Computed properties of C7H6N4Te3 (P-1)

This crystal was modelled from C7H6N4S3 (P-1) by replacing S by Te.

Method
HSE06+D3: hybrid DFT (VASP), gave the structure
G0W0@PBEsol: many-body GW (VASP), at the HSE06+D3 geometry

Computing times, on virtual CPUs of a shared AMD EPYC server
Method | k-points | One run
HSE06+D3 (VASP) | 2×2×2 | not given
r2SCAN+D3(BJ) (our DFT code) | 3×3×3 | 1.7 min on 2 CPUs
r2SCAN+D4 (VASP) | 3×3×3 | not given
HSE12s (our DFT code) | 2×2×2 | 2 min on 2 CPUs
G0W0@PBEsol (VASP) | 1×2×2 | not given
One run is the wall time to compute the 40-atom cell from scratch, at fixed geometry with those k-points, plus any analysis of its bands, orbitals and charges, which differs between methods. Semilocal runs correct the energies, forces and stresses of HSE06+D3 (VASP) and HSE12s (our DFT code) for a coarse k-mesh, and a single run's time leaves them out.

An atom moved by 1.5 Å as the cell relaxed, so its bonds may not be those that it was built with. The cell's proportions changed by 37% as it relaxed. The G0W0@PBEsol k-mesh misses a band edge, which was reached by a step of 0.10 eV along the r2SCAN+D3(BJ) bands. Spin-orbit coupling is left out of the properties listed below, though the crystal holds Te. HSE06+D3 (VASP): In tests on layered crystals, this functional mostly had a layer's own lattice within 1%, but put the layers 2 to 3% too far apart. The HSE06+D3 k-mesh is coarse, which can put its gap about 0.05 eV off.

Structure
Triclinic, P-1 (No. 2), with a = 8.361 Å, b = 8.370 Å, c = 9.365 Å, α = 87.0°, β = 71.7°, γ = 76.5°
H 2i (0.134, 0.060, 0.144), 2i (0.188, 0.051, 0.945), 2i (0.056, 0.232, 0.046), 2i (0.494, 0.363, 0.311), 2i (0.687, 0.368, 0.162), 2i (0.654, 0.179, 0.250)
C 2i (0.554, 0.768, 0.101), 2i (0.432, 0.717, 0.048), 2i (0.179, 0.628, 0.217), 2i (0.041, 0.566, 0.196), 2i (0.324, 0.191, 0.028), 2i (0.167, 0.130, 0.041), 2i (0.591, 0.296, 0.213)
N 2i (0.287, 0.662, 0.097), 2i (0.508, 0.268, 0.106), 2i (0.365, 0.215, 0.151), 2i (0.074, 0.483, 0.812)
Te 2i (0.428, 0.215, 0.684), 2i (0.765, 0.071, 0.554), 2i (0.143, 0.638, 0.454)

Stability
At 0 K, rVV10 in our DFT code finds no imaginary vibration at the zone centre. In r2SCAN+D3(BJ) it is unstable against its elements.

Properties
Band gap (eV): HSE06+D3 gives 1.80, G0W0@PBEsol gives 2.32
Volume per atom (Å³): HSE06+D3 gives 15.13
Harmonic-mean electron mass (m_e): HSE06+D3 gives 1.051

In HSE06+D3 the gap is indirect. rVV10 in our DFT code disagrees on the band gap, giving 0.77 eV. LDA in the program VASP disagrees on the band gap, giving 0.96 eV.